Relaxed structures: Sc3SiTe2

Films of Sc3SiTe2 with (010) faces were cut to different thicknesses. Each has the bulk's composition, and bare surfaces. Indices refer to the conventional cell of the ordered crystal (C2/m). On the hexagonal axes of the simpler crystal in which Si and Te aren't told apart, (010) is of the type {11-20}. The in-plane lattice was held at the bulk's, and all atoms relaxed.

Sc3SiTe2 (C2/m), relaxed in PBEsol:
{"group": "C2/m", "cell": {"a": 6.929, "b": 11.993, "c": 7.016, "beta": 109.23}, "sites": [["Sc", "4i", 0.2166, 0.5, 0.2184], ["Sc", "8j", 0.2463, 0.3224, 0.7747], ["Si", "4g", 0, 0.3316, 0], ["Te", "2a", 0, 0, 0], ["Te", "2d", 0, 0.5, 0.5], ["Te", "4h", 0, 0.1591, 0.5]]}

The (010) surface of Sc3SiTe2 (C2/m), 6.0 Å film, relaxed in r2SCAN:
12
Lattice="7.1163 -0.0031 0 -2.3129 6.6352 0 0 0 17.2672" pbc="T T F"
Te 2.402 3.316 6.512
Si 0 0 6.571
Sc 4.945 1.525 6.72
Sc -0.142 5.107 6.72
Te 3.558 -0.002 8.634
Sc 1.089 1.506 8.634
Te -1.156 3.318 8.634
Sc 3.715 5.127 8.634
Sc 4.945 1.525 10.547
Sc -0.142 5.107 10.547
Si 0 0 10.696
Te 2.402 3.316 10.755

The (010) surface of Sc3SiTe2 (C2/m), 6.0 Å film, relaxed in PBEsol:
12
Lattice="7.0157 -0.0027 0 -2.2798 6.5435 0 0 0 17.2672" pbc="T T F"
Te 2.368 3.27 6.533
Si 0 0 6.572
Sc 4.85 1.522 6.731
Sc -0.114 5.019 6.731
Te 3.508 -0.001 8.634
Sc 1.073 1.484 8.634
Te -1.14 3.272 8.634
Sc 3.663 5.057 8.634
Sc 4.85 1.522 10.536
Sc -0.114 5.019 10.536
Si 0 0 10.695
Te 2.368 3.27 10.734

The (010) surface of Sc3SiTe2 (C2/m), 12.0 Å film, relaxed in r2SCAN:
24
Lattice="7.1163 -0.0031 0 -2.3129 6.6352 0 0 0 23.2706" pbc="T T F"
Te 2.402 3.316 6.424
Si 0 0 6.477
Sc 4.927 1.484 6.78
Sc -0.123 5.148 6.78
Sc 1.071 1.473 8.46
Sc 3.732 5.159 8.46
Te -1.156 3.318 8.636
Te 3.558 -0.002 8.756
Te 2.402 3.316 10.49
Si 0 0 10.563
Sc 4.974 1.647 10.848
Sc -0.171 4.985 10.848
Sc 0.986 1.667 12.423
Sc 3.818 4.965 12.423
Si -1.156 3.318 12.707
Te 3.558 -0.002 12.781
Te 2.402 3.316 14.514
Te 0 0 14.635
Sc 4.889 1.841 14.811
Sc -0.085 4.791 14.811
Sc 1.033 1.83 16.491
Sc 3.77 4.802 16.491
Te 3.558 -0.002 16.847
Si -1.156 3.318 16.793

The (010) surface of Sc3SiTe2 (C2/m), 12.0 Å film, relaxed in PBEsol:
24
Lattice="7.0157 -0.0027 0 -2.2798 6.5435 0 0 0 23.2706" pbc="T T F"
Si 0 0 6.53
Te 2.368 3.27 6.483
Sc 4.823 1.472 6.85
Sc -0.087 5.069 6.85
Sc 1.058 1.458 8.504
Sc 3.678 5.083 8.504
Te -1.14 3.272 8.689
Te 3.508 -0.001 8.832
Te 2.368 3.27 10.483
Si 0 0 10.568
Sc 4.888 1.629 10.857
Sc -0.152 4.912 10.857
Sc 0.987 1.64 12.413
Sc 3.748 4.901 12.413
Si -1.14 3.272 12.703
Te 3.508 -0.001 12.788
Te 2.368 3.27 14.438
Te 0 0 14.581
Sc 4.817 1.811 14.767
Sc -0.082 4.73 14.767
Sc 1.053 1.797 16.421
Sc 3.683 4.744 16.421
Si -1.14 3.272 16.74
Te 3.508 -0.001 16.788

The (010) surface of Sc3SiTe2 (C2/m), 18.0 Å film, relaxed in r2SCAN:
36
Lattice="7.1163 -0.0031 0 -2.3129 6.6352 0 0 0 29.2741" pbc="T T F"
Si 0 0 6.436
Te 2.402 3.316 6.393
Sc 4.93 1.491 6.735
Sc -0.126 5.141 6.735
Sc 1.069 1.472 8.414
Sc 3.734 5.16 8.414
Te -1.156 3.318 8.59
Te 3.558 -0.002 8.696
Si 0 0 10.547
Te 2.402 3.316 10.475
Sc 4.968 1.635 10.766
Sc -0.165 4.997 10.766
Sc 0.995 1.665 12.42
Sc 3.808 4.967 12.42
Si -1.156 3.318 12.616
Te 3.558 -0.002 12.705
Te 0 0 14.637
Sc 4.897 1.886 14.637
Te 2.402 3.316 14.637
Sc -0.094 4.746 14.637
Te 3.558 -0.002 16.569
Si -1.156 3.318 16.658
Sc 0.995 1.665 16.854
Sc 3.808 4.967 16.854
Sc 4.968 1.635 18.508
Sc -0.165 4.997 18.508
Si 0 0 18.727
Te 2.402 3.316 18.8
Te 3.558 -0.002 20.578
Te -1.156 3.318 20.684
Sc 1.069 1.472 20.86
Sc 3.734 5.16 20.86
Sc 4.93 1.491 22.539
Sc -0.126 5.141 22.539
Si 0 0 22.838
Te 2.402 3.316 22.881

The (010) surface of Sc3SiTe2 (C2/m), 18.0 Å film, relaxed in PBEsol:
36
Lattice="7.0157 -0.0027 0 -2.2798 6.5435 0 0 0 29.2741" pbc="T T F"
Si 0 0 6.53
Te 2.368 3.27 6.496
Sc 4.828 1.483 6.843
Sc -0.092 5.058 6.843
Sc 1.054 1.454 8.505
Sc 3.682 5.087 8.505
Te -1.14 3.272 8.684
Te 3.508 -0.001 8.805
Te 2.368 3.27 10.511
Si 0 0 10.603
Sc 4.882 1.615 10.814
Sc -0.146 4.926 10.814
Sc 0.997 1.643 12.461
Sc 3.738 4.898 12.461
Si -1.14 3.272 12.645
Te 3.508 -0.001 12.746
Te 0 0 14.637
Sc 4.828 1.847 14.637
Te 2.368 3.27 14.637
Sc -0.092 4.694 14.637
Te 3.508 -0.001 16.528
Si -1.14 3.272 16.629
Sc 0.997 1.643 16.813
Sc 3.738 4.898 16.813
Sc 4.882 1.615 18.46
Sc -0.146 4.926 18.46
Si 0 0 18.671
Te 2.368 3.27 18.763
Te 3.508 -0.001 20.469
Te -1.14 3.272 20.59
Sc 1.054 1.454 20.769
Sc 3.682 5.087 20.769
Sc 4.828 1.483 22.431
Sc -0.092 5.058 22.431
Si 0 0 22.744
Te 2.368 3.27 22.778
